Computed properties of Sr3Lu2Ag2O5Se2 (I4/mmm)

This crystal was built from Sr3Sc2Cu2O5Se2 (I4/mmm) by replacing Cu by Ag, then replacing Sc by Lu.

The geometry is from r2SCAN (our DFT code, 500 eV cutoff) under symmetry constraints. Single-point runs followed with the hybrid HSE06 (VASP). Values from PBEsol (our DFT code) follow a separate relaxation.

Computing times, on virtual CPUs of a shared AMD EPYC server
Method | k-points | One run
r2SCAN (our DFT code) | 6×6×6 | 1.7 min on 1 CPU
PBEsol (our DFT code) | 6×6×6 | 60 s on 1 CPU
r2SCAN+D3(BJ) (our DFT code) | 6×6×6 | 63 s on 1 CPU
TASK (VASP) | 6×6×6 | not given
DD-RSH-CAM (our DFT code) | 3×3×3 | 82 s on 2 CPUs
HSE06 (VASP) | 3×3×3 | not given
One run is the wall time to compute the 14-atom cell from scratch, at fixed geometry with those k-points, plus any analysis of its bands, orbitals and charges, which differs between methods. One run of DD-RSH-CAM (our DFT code) leaves out the run for its permittivity.

A machine-learned potential finds that this structure, once disturbed, distorts and gains at least 7 meV per atom.

The crystal is tetragonal (I4/mmm). Its primitive cell in POSCAR format:
Sr3Lu2Ag2O5Se2
1.0
0 -4.2766 0
-4.2766 0 0
2.1383 -2.1383 -13.9928
O Lu Ag Se Sr
5 2 2 2 3
Direct
0.5 0.5 0
0.5836 0.9164 0.8328
0.4164 0.0836 0.1672
0.0836 0.4164 0.8328
0.9164 0.5836 0.1672
0.4259 0.5741 0.1482
0.5741 0.4259 0.8518
0.75 0.75 0.5
0.25 0.25 0.5
0.313 0.687 0.3741
0.687 0.313 0.6259
0 0 0
0.1357 0.8643 0.7286
0.8643 0.1357 0.2714

Property | r2SCAN | HSE06 | PBEsol
Band gap (eV) | 1.62 | 2.19 | 1.10
Formation energy (eV/atom) | −2.578 | n/a | −2.378
Volume per atom (Å³) | 18.28 | n/a | 17.77
Bulk modulus (GPa) | n/a | n/a | 86
Harmonic-mean electron mass (m_e) | 0.323 | n/a | 0.247
Harmonic-mean hole mass (m_e) | 0.79 | n/a | 0.64

In r2SCAN the gap is direct. TASK in the program VASP disagrees on the harmonic-mean electron mass, giving 0.466 m_e. The hybrid DD-RSH-CAM in our DFT code disagrees on the band gap, giving 2.86 eV.

At 0 K, r2SCAN finds it unstable, with imaginary vibration at the zone centre (down to 88i cm⁻¹).